Crystal record: Ag6BiPSe8 (F-43m)

This crystal was built from Ag3AsSe4 (P-43m) by replacing As by Bi, then replacing 50% of the Bi by P in an ordered pattern.

How was it computed?
The geometry is from r2SCAN (VASP, 450 eV cutoff) under symmetry constraints. Single-point runs followed with the hybrid HSE06 (VASP). Values from PBEsol (VASP) and the machine-learned potential PET-OMAD-S follow a separate relaxation.

Computing times, on virtual CPUs of a shared Intel Xeon server
Method | k-points | One run
r2SCAN (VASP) | 5×5×5 | not given
r2SCAN (GPAW) | 5×5×5 | 15 min on 8 CPUs
PBEsol (VASP) | 5×5×5 | not given
HSE06 (VASP) | 6×6×6 | not given
PET-OMAD-S | n/a | under 1 s on 1 CPU
One run is the wall time to compute the 16-atom cell from scratch, at fixed geometry with those k-points, plus any analysis of its bands, orbitals and charges, which differs between methods. HSE06 (VASP) takes its exact exchange from every second k-point along each axis.

The formation energy's elemental references include orthorhombic P. HSE06 tends to make a metal's bands too wide and its moments too large, so a GGA is often nearer to measurement. The density of states is a broadened average over interpolated bands, and can be 20% or more from the value at the Fermi level itself.

Where are the atoms?
Cubic, F-43m (No. 216), with a = 11.981 Å
P 4a (0, 0, 0)
Bi 4b (0, 0, 1/2)
Se 16e (0.1097, 0.1097, 0.8903), 16e (0.1281, 0.1281, 0.3719)
Ag 24g (0.0020, 1/4, 3/4)

What does the calculation predict?
Formation energy (eV/atom): r2SCAN gives −0.075, PBEsol gives 0.003, PET-OMAD-S gives −0.002
Volume per atom (Å³): r2SCAN gives 26.87, PBEsol gives 25.88, PET-OMAD-S gives 25.79
Bulk modulus (GPa): PET-OMAD-S gives 50
Density of states within 0.4 eV of E_F (states/eV per atom): r2SCAN gives 0.46, HSE06 gives 0.35, PBEsol gives 0.48

It has no band gap in r2SCAN, and the states at the Fermi level are mainly Se p and Ag d. It has none in HSE06 either.

What is known of its stability?
At 0 K, PET-OMAD-S finds no imaginary vibration at the zone centre. Its r2SCAN energy of mixing from Ag3BiSe4 and Ag3PSe4 in the P-43m structure is +27 meV/atom.